Cu5ZnP2BiAs (Amm2)

This crystal was modelled from Cd5ZnP2As2 (Cmm2; itself made from Cd3As2 by substitution) by replacing 50% of the As by Bi in an ordered pattern, then replacing Cd by Cu.

PBEsol: plane-wave DFT (VASP), gave the structure
PET-MAD-S 1.6: machine-learned potential, relaxed for itself

Computing times, on virtual CPUs of a shared server
Method | k-points | One run
PBEsol (VASP) | 5×5×5 | 2.6 min on 2 CPUs
r2SCAN+D3(BJ) (VASP) | 5×5×5 | 5.2 min on 8 CPUs
PET-MAD-S 1.6 | n/a | under 1 s on 1 CPU
One run is the wall time to compute the 10-atom cell from scratch, at fixed geometry with those k-points, plus any analysis of its bands, orbitals and charges, which differs between methods.

The cell's proportions changed by 34% as it relaxed. A machine-learned potential finds that this structure, once disturbed, distorts and gains at least 92 meV per atom. The density of states is a broadened average over interpolated bands, and can be 20% or more from the value at the Fermi level itself. The formation energy's elemental references include orthorhombic P.

The crystal is orthorhombic, Amm2 (No. 38), with a = 4.822 Å, b = 7.991 Å, c = 8.147 Å. Its sites are P 4d (0, 0.355, 0.033); Zn 2a (0, 0, 0.925); Bi 2b (1/2, 0, 0.120); As 2b (1/2, 0, 0.728); Cu 2b (1/2, 0, 0.443), 8f (0.245, 0.249, 0.305).

Method | Formation energy (eV/atom) | Volume per atom (Å³) | Density of states at E_F (states/eV per atom) | Highest phonon at Γ (cm⁻¹)
PBEsol | 0.138 | 15.70 | 0.41 | n/a
PET-MAD-S 1.6 | 0.151 | 16.09 | n/a | 333

It has no band gap in PBEsol.

At 0 K, local-orbital PBE in the program CP2K finds it unstable, with imaginary vibration at the zone centre (down to 84i cm⁻¹). In PBEsol it is unstable against its elements.